Crystal record: Pb4CdSe3Te2 (Cm)

Pb4CdSe3Te2 was derived from Pb4SnSe3Te2 (R3m; itself made from Pb4SnSe5 by substitution) by replacing Sn by Cd.

How was it computed?
Structure relaxed by PBE in our DFT code. Also run on that structure: the hybrid HSE06 (VASP). Relaxed separately: the machine-learned potential PET-OMAD-S.

Computing times, on virtual CPUs of a shared Intel Xeon (Granite Rapids) server
Method | k-points | One run
PBE (our DFT code) | 6×6×1 | 2.6 min on 1 CPU
r2SCAN (VASP) | 6×6×1 | not given
HSE06 (VASP) | 4×4×1 | not given
PET-OMAD-S | n/a | under 1 s on 1 CPU
One run is the wall time to compute the 10-atom cell from scratch, at fixed geometry with those k-points, plus any analysis of its bands, orbitals and charges, which differs between methods.

The relaxed crystal lies within 0.1 Å of the higher symmetry R3m. In a test of crystals so near a higher symmetry, about one in twenty had stopped over 1 meV per atom short of its minimum. Spin-orbit coupling is left out of the properties listed below, though the crystal holds Pb and Te.

Where are the atoms?
{"space_group": "Cm (No. 8)", "abc_angstrom": [7.651, 4.437, 18.244], "angles": [90, 97.89, 90], "sites": [["Se", "2a", 0.2996, 0, 0.9124], ["Se", "2a", 0.9021, 0, 0.7144], ["Se", "2a", 0.6964, 0, 0.0767], ["Cd", "2a", 0.9999, 0, 0.9963], ["Te", "2a", 0.5016, 0, 0.5066], ["Te", "2a", 0.0971, 0, 0.2863], ["Pb", "2a", 0.3927, 0, 0.1768], ["Pb", "2a", 0.7985, 0, 0.3974], ["Pb", "2a", 0.2061, 0, 0.6187], ["Pb", "2a", 0.606, 0, 0.8143]]}

What does the calculation predict?
Band gap (eV): PBE gives 0.64, HSE06 gives 1.05
Formation energy (eV/atom): PBE gives −0.468, PET-OMAD-S gives −0.441
Volume per atom (Å³): PBE gives 30.67, PET-OMAD-S gives 28.96
Bulk modulus (GPa): PBE gives 42, PET-OMAD-S gives 49

In PBE the valence edge is mainly Se p, Te p and Pb s. The tight-binding model GFN1-xTB disagrees on the bulk modulus, giving 73 GPa.

What is known of its stability?
At 0 K, PBE finds no imaginary vibration at the zone centre.